Ga5AlN6 (C222)

This crystal was derived from Ga5AlSb6 (C222; itself made from GaSb by substitution) by replacing Sb by N.

The geometry is from r2SCAN (500 eV cutoff) under symmetry constraints. Values from the hybrid HSE06 follow a separate relaxation.

Computing times, on virtual CPUs of a shared AMD EPYC server
Method | k-points | One run
r2SCAN | 6×6×5 | 60 s on 1 CPU
r2SCAN0 | 4×4×4 | 72 s on 2 CPUs
HSE06 | 4×4×4 | 1.7 min on 1 CPU
One run is the wall time to compute the 12-atom cell from scratch, at fixed geometry with those k-points, plus any analysis of its bands, orbitals and charges, which differs between methods. Semilocal runs correct the energies, forces and stresses of r2SCAN0 and HSE06 for a coarse k-mesh, and a single run's time leaves them out.

For the thermal conductivity, force constants were fitted to randomly displaced supercells, with k-meshes of their own, for the phonons' Boltzmann equation with three-phonon, four-phonon and isotope scattering. The crystal is perfect, ordered and at its 0 K volume, and conduction and scattering by electrons are left out. With r2SCAN or PBEsol, half of about 90 measured crystals came within a fifth and nine in ten within a factor of 2, not counting the softest and most anharmonic, for which no value is given. A random alloy can conduct several times less than an ordered one, and tens of times less if its masses differ widely. A learned potential lacks long-range dipole forces, and is typically 10 to 25% from DFT. The HSE06 k-mesh is coarse, which can put its gap about 0.05 eV off.

Property | r2SCAN | HSE06
Band gap (eV) | 2.58 | 3.40
Formation energy (eV/atom) | −0.807 | −0.704
Volume per atom (Å³) | 11.21 | 11.20
Mean lattice thermal conductivity at 300 K (W/(m K)) | 113.8 | n/a

In r2SCAN the gap is direct; the valence edge is mainly N p; the conduction edge is mainly Ga s and N s. r2SCAN0 typically makes a semiconductor's gap 0.7 eV too wide. The hybrid r2SCAN0 in a DFT program disagrees on the band gap, giving 4.54 eV.

At 0 K, r2SCAN finds no imaginary vibration at the zone centre.

data_Ga5AlN6
_symmetry_space_group_name_H-M 'C222'
_symmetry_Int_Tables_number 21
_cell_length_a 4.477
_cell_length_b 13.426
_cell_length_c 4.477
_cell_angle_alpha 90
_cell_angle_beta 90
_cell_angle_gamma 90
loop_
_atom_site_label
_atom_site_fract_x
_atom_site_fract_y
_atom_site_fract_z
Al1 0 0 0.5
Ga1 0 0.1656 0
Ga2 0 0.3341 0.5
Ga3 0 0.5 0
N1 0.2444 0.0812 0.2559
N2 0.25 0.75 0.2488